Relaxed structures: TaSi4C5

In TaSi4C5, one Si atom in 16 (site 1 of 4) was replaced by P, Ge or Sb. All runs used one cell of 40 atoms, in which the atoms and the lattice relaxed.

TaSi4C5 (P3m1), relaxed in r2SCAN (VASP):
{"group": "P3m1", "cell": {"a": 3.125, "c": 13.13}, "sites": [["C", "1a", 0, 0, 0.3406], ["C", "1b", "1/3", "2/3", 0.5303], ["C", "1b", "1/3", "2/3", 0.9589], ["C", "1c", "2/3", "1/3", 0.1495], ["C", "1c", "2/3", "1/3", 0.7672], ["Si", "1a", 0, 0, 0.1959], ["Si", "1b", "1/3", "2/3", 0.3869], ["Si", "1b", "1/3", "2/3", 0.8131], ["Si", "1c", "2/3", "1/3", 0.0047], ["Ta", "1c", "2/3", "1/3", 0.603]]}

P substituting for Si (site 1 of 4) in TaSi4C5 (P3m1), 1 in 16, relaxed in r2SCAN (VASP):
{"group": "P3m1", "cell": {"a": 6.224, "c": 13.166}, "sites": [["C", "1a", 0, 0, 0.5099], ["C", "1a", 0, 0, 0.9589], ["C", "1b", "1/3", "2/3", 0.3409], ["C", "1c", "2/3", "1/3", 0.1497], ["C", "1c", "2/3", "1/3", 0.7681], ["C", "3d", 0.0078, 0.5039, 0.534], ["C", "3d", 0.1669, 0.3338, 0.1494], ["C", "3d", 0.1672, 0.3345, 0.769], ["C", "3d", 0.3289, 0.1644, 0.3396], ["C", "3d", 0.5, 0.0001, 0.9593], ["P", "1a", 0, 0, 0.3807], ["Si", "1a", 0, 0, 0.8101], ["Si", "1b", "1/3", "2/3", 0.196], ["Si", "1c", "2/3", "1/3", 0.0041], ["Si", "3d", 0.0018, 0.5009, 0.8136], ["Si", "3d", 0.0066, 0.5033, 0.392], ["Si", "3d", 0.1661, 0.3322, 0.004], ["Si", "3d", 0.3335, 0.1667, 0.1942], ["Ta", "1c", "2/3", "1/3", 0.6062], ["Ta", "3d", 0.1535, 0.307, 0.6035]]}

P substituting for Si (site 1 of 4) in TaSi4C5 (P3m1), 1 in 16, relaxed in PBEsol (VASP):
{"group": "P3m1", "cell": {"a": 6.22, "c": 13.142}, "sites": [["C", "1a", 0, 0, 0.5131], ["C", "1a", 0, 0, 0.9587], ["C", "1b", "1/3", "2/3", 0.3408], ["C", "1c", "2/3", "1/3", 0.15], ["C", "1c", "2/3", "1/3", 0.7671], ["C", "3d", 0.0071, 0.5035, 0.5342], ["C", "3d", 0.1669, 0.3337, 0.1493], ["C", "3d", 0.1669, 0.3339, 0.7682], ["C", "3d", 0.3283, 0.1641, 0.3403], ["C", "3d", 0.5001, 0.0002, 0.9589], ["P", "1a", 0, 0, 0.3823], ["Si", "1a", 0, 0, 0.8106], ["Si", "1b", "1/3", "2/3", 0.1959], ["Si", "1c", "2/3", "1/3", 0.004], ["Si", "3d", 0.0014, 0.5007, 0.8128], ["Si", "3d", 0.0059, 0.503, 0.3919], ["Si", "3d", 0.1663, 0.3326, 0.0038], ["Si", "3d", 0.333, 0.1665, 0.1944], ["Ta", "1c", "2/3", "1/3", 0.6051], ["Ta", "3d", 0.1562, 0.3123, 0.6037]]}

Ge substituting for Si (site 1 of 4) in TaSi4C5 (P3m1), 1 in 16, relaxed in r2SCAN (VASP):
{"group": "P3m1", "cell": {"a": 6.266, "c": 13.156}, "sites": [["C", "1a", 0, 0, 0.5366], ["C", "1a", 0, 0, 0.9591], ["C", "1b", "1/3", "2/3", 0.3405], ["C", "1c", "2/3", "1/3", 0.148], ["C", "1c", "2/3", "1/3", 0.7671], ["C", "3d", 0.0001, 0.5, 0.9589], ["C", "3d", 0.1667, 0.3334, 0.7679], ["C", "3d", 0.1667, 0.3334, 0.1494], ["C", "3d", 0.3432, 0.1716, 0.3389], ["C", "3d", 0.5, 0.0001, 0.5301], ["Ge", "1a", 0, 0, 0.3865], ["Si", "1a", 0, 0, 0.8135], ["Si", "1b", "1/3", "2/3", 0.1958], ["Si", "1c", "2/3", "1/3", 0.004], ["Si", "3d", 0.1667, 0.3334, 0.0046], ["Si", "3d", 0.3346, 0.1673, 0.1948], ["Si", "3d", 0.5, 0.0001, 0.8132], ["Si", "3d", 0.5003, 0.0006, 0.3869], ["Ta", "1c", "2/3", "1/3", 0.6022], ["Ta", "3d", 0.168, 0.336, 0.6041]]}

Ge substituting for Si (site 1 of 4) in TaSi4C5 (P3m1), 1 in 16, relaxed in PBEsol (VASP):
{"group": "P3m1", "cell": {"a": 6.259, "c": 13.142}, "sites": [["C", "1a", 0, 0, 0.537], ["C", "1a", 0, 0, 0.9588], ["C", "1b", "1/3", "2/3", 0.3408], ["C", "1c", "2/3", "1/3", 0.148], ["C", "1c", "2/3", "1/3", 0.7667], ["C", "3d", 0.0001, 0.5001, 0.9585], ["C", "3d", 0.1667, 0.3334, 0.7675], ["C", "3d", 0.1667, 0.3334, 0.1494], ["C", "3d", 0.3427, 0.1714, 0.3392], ["C", "3d", 0.5001, 0.0001, 0.5308], ["Ge", "1a", 0, 0, 0.3868], ["Si", "1a", 0, 0, 0.8129], ["Si", "1b", "1/3", "2/3", 0.1958], ["Si", "1c", "2/3", "1/3", 0.0036], ["Si", "3d", 0.1667, 0.3334, 0.0043], ["Si", "3d", 0.3346, 0.1673, 0.1948], ["Si", "3d", 0.5001, 0.0002, 0.8127], ["Si", "3d", 0.5003, 0.0005, 0.3872], ["Ta", "1c", "2/3", "1/3", 0.6028], ["Ta", "3d", 0.168, 0.336, 0.6046]]}

Sb substituting for Si (site 1 of 4) in TaSi4C5 (P3m1), 1 in 16, relaxed in r2SCAN (VASP):
{"group": "P3m1", "cell": {"a": 6.292, "c": 13.23}, "sites": [["C", "1a", 0, 0, 0.5475], ["C", "1a", 0, 0, 0.9596], ["C", "1b", "1/3", "2/3", 0.3394], ["C", "1c", "2/3", "1/3", 0.1459], ["C", "1c", "2/3", "1/3", 0.7675], ["C", "3d", 0.0001, 0.5, 0.959], ["C", "3d", 0.1667, 0.3333, 0.7699], ["C", "3d", 0.1668, 0.3336, 0.1488], ["C", "3d", 0.3566, 0.1783, 0.3353], ["C", "3d", 0.5004, 0.0008, 0.5286], ["Sb", "1a", 0, 0, 0.3927], ["Si", "1a", 0, 0, 0.814], ["Si", "1b", "1/3", "2/3", 0.1952], ["Si", "1c", "2/3", "1/3", 0.0023], ["Si", "3d", 0.0006, 0.5003, 0.3881], ["Si", "3d", 0.1668, 0.3335, 0.0036], ["Si", "3d", 0.3359, 0.168, 0.1918], ["Si", "3d", 0.5006, 0.0011, 0.8133], ["Ta", "1c", "2/3", "1/3", 0.5991], ["Ta", "3d", 0.1717, 0.3434, 0.6071]]}

Sb substituting for Si (site 1 of 4) in TaSi4C5 (P3m1), 1 in 16, relaxed in PBEsol (VASP):
{"group": "P3m1", "cell": {"a": 6.286, "c": 13.212}, "sites": [["C", "1a", 0, 0, 0.5499], ["C", "1a", 0, 0, 0.9592], ["C", "1b", "1/3", "2/3", 0.3396], ["C", "1c", "2/3", "1/3", 0.1459], ["C", "1c", "2/3", "1/3", 0.767], ["C", "3d", 0.0001, 0.5, 0.9586], ["C", "3d", 0.1666, 0.3332, 0.7695], ["C", "3d", 0.1668, 0.3337, 0.1486], ["C", "3d", 0.3567, 0.1784, 0.3355], ["C", "3d", 0.5006, 0.0012, 0.5294], ["Sb", "1a", 0, 0, 0.3939], ["Si", "1a", 0, 0, 0.8135], ["Si", "1b", "1/3", "2/3", 0.195], ["Si", "1c", "2/3", "1/3", 0.0019], ["Si", "3d", 0.0008, 0.5004, 0.3882], ["Si", "3d", 0.1668, 0.3335, 0.0032], ["Si", "3d", 0.3356, 0.1678, 0.1916], ["Si", "3d", 0.5006, 0.0013, 0.8127], ["Ta", "1c", "2/3", "1/3", 0.5995], ["Ta", "3d", 0.1722, 0.3444, 0.6076]]}
